Relaxed structures: Mn3Fe5

In Mn3Fe5, every Mn atom was replaced by V, Co, Ni or W. Each began in the structure of Mn3Fe5, and the atoms and the lattice relaxed within its symmetry.

Mn3Fe5 (R32), spin-polarized, relaxed in PBEsol:
{"group": "R32", "cell": {"a": 6.182, "c": 7.555}, "sites": [["Fe", "6c", 0, 0, 0.2525], ["Fe", "9d", 0, 0.749, 0], ["Mn", "9e", 0, 0.2555, 0.5]]}

Mn3Fe5 (R32), spin-polarized, relaxed in r2SCAN+rVV10:
{"group": "R32", "cell": {"a": 6.814, "c": 7.776}, "sites": [["Fe", "6c", 0, 0, 0.2163], ["Fe", "9d", 0, 0.7138, 0], ["Mn", "9e", 0, 0.2479, 0.5]]}

V3Fe5 (R32), spin-polarized, relaxed in PBEsol (doubtful):
{"group": "R32", "cell": {"a": 6.344, "c": 7.762}, "sites": [["Fe", "6c", 0, 0, 0.2504], ["Fe", "9d", 0, 0.7519, 0], ["V", "9e", 0, 0.2538, 0.5]]}

V3Fe5 (R32), spin-polarized, relaxed in r2SCAN+rVV10 (doubtful):
{"group": "R32", "cell": {"a": 6.479, "c": 8.004}, "sites": [["Fe", "6c", 0, 0, 0.249], ["Fe", "9d", 0, 0.7516, 0], ["V", "9e", 0, 0.2567, 0.5]]}

Fe5Co3 (R32), spin-polarized, relaxed in r2SCAN:
{"group": "R32", "cell": {"a": 6.396, "c": 7.839}, "sites": [["Co", "9e", 0, 0.2564, 0.5], ["Fe", "6c", 0, 0, 0.2562], ["Fe", "9d", 0, 0.7539, 0]]}

Fe5Co3 (R32), spin-polarized, relaxed in PBEsol:
{"group": "R32", "cell": {"a": 6.314, "c": 7.739}, "sites": [["Co", "9e", 0, 0.2549, 0.5], ["Fe", "6c", 0, 0, 0.2555], ["Fe", "9d", 0, 0.7535, 0]]}

Fe5Co3 (R32), spin-polarized, relaxed in r2SCAN+rVV10:
{"group": "R32", "cell": {"a": 6.375, "c": 7.813}, "sites": [["Co", "9e", 0, 0.2563, 0.5], ["Fe", "6c", 0, 0, 0.2561], ["Fe", "9d", 0, 0.7538, 0]]}

Fe5Ni3 (R32), spin-polarized, relaxed in PBEsol:
{"group": "R32", "cell": {"a": 6.321, "c": 7.744}, "sites": [["Fe", "6c", 0, 0, 0.2562], ["Fe", "9d", 0, 0.7578, 0], ["Ni", "9e", 0, 0.2493, 0.5]]}

Fe5Ni3 (R32), spin-polarized, relaxed in r2SCAN+rVV10:
{"group": "R32", "cell": {"a": 6.377, "c": 7.854}, "sites": [["Fe", "6c", 0, 0, 0.2563], ["Fe", "9d", 0, 0.7595, 0], ["Ni", "9e", 0, 0.2447, 0.5]]}

Fe5W3 (R32), spin-polarized, relaxed in PBEsol:
{"group": "R32", "cell": {"a": 6.515, "c": 8.127}, "sites": [["Fe", "6c", 0, 0, 0.2396], ["Fe", "9d", 0, 0.7509, 0], ["W", "9e", 0, 0.2538, 0.5]]}

Fe5W3 (R32), spin-polarized, relaxed in r2SCAN+rVV10:
{"group": "R32", "cell": {"a": 6.607, "c": 8.253}, "sites": [["Fe", "6c", 0, 0, 0.2411], ["Fe", "9d", 0, 0.7452, 0], ["W", "9e", 0, 0.252, 0.5]]}

Fe5W3 (R32), spin-polarized, relaxed in HSE06:
{"group": "R32", "cell": {"a": 6.776, "c": 8.303}, "sites": [["Fe", "6c", 0, 0, 0.2379], ["Fe", "9d", 0, 0.7459, 0], ["W", "9e", 0, 0.2427, 0.5]]}

V3Fe5 (R32), held on the lattice of Mn3Fe5, spin-polarized, relaxed in r2SCAN (doubtful):
{"group": "R32", "cell": {"a": 6.848, "c": 7.803}, "sites": [["Fe", "6c", 0, 0, 0.2447], ["Fe", "9d", 0, 0.7511, 0], ["V", "9e", 0, 0.2525, 0.5]]}

V3Fe5 (R32), held on the lattice of Mn3Fe5, spin-polarized, relaxed in PBEsol:
{"group": "R32", "cell": {"a": 6.183, "c": 7.551}, "sites": [["Fe", "6c", 0, 0, 0.252], ["Fe", "9d", 0, 0.7578, 0], ["V", "9e", 0, 0.2535, 0.5]]}

V3Fe5 (R32), held on the lattice of Mn3Fe5, spin-polarized, relaxed in r2SCAN+rVV10 (doubtful):
{"group": "R32", "cell": {"a": 6.815, "c": 7.774}, "sites": [["Fe", "6c", 0, 0, 0.2452], ["Fe", "9d", 0, 0.7508, 0], ["V", "9e", 0, 0.2529, 0.5]]}
